Relaxed structures: PdSb2

Films of PdSb2 with (001) faces were cut to different thicknesses. Each has the bulk's composition, and bare surfaces. The in-plane lattice was held at the bulk's, and all atoms relaxed.

The (001) surface of PdSb2 (Pa-3), 9.7 Å film, relaxed in PBEsol (Quantum ESPRESSO):
18
Lattice="6.4695 0 0 0 6.4695 0 0 0 21.1123" pbc="T T F"
Sb 5.5 2.049 6.674
Sb 4.204 5.284 6.674
Pd 3.37 1.051 7.95
Pd 6.334 4.285 7.95
Sb 0.89 0.219 7.97
Sb 2.345 3.454 7.97
Sb 5.542 2.339 9.694
Sb 4.162 5.574 9.694
Pd 0 0 10.556
Pd 3.235 3.235 10.556
Sb 2.307 0.896 11.418
Sb 0.927 4.13 11.418
Sb 4.125 3.016 13.142
Sb 5.58 6.25 13.142
Pd 0.135 2.184 13.163
Pd 3.099 5.419 13.163
Sb 2.265 1.186 14.438
Sb 0.969 4.421 14.438
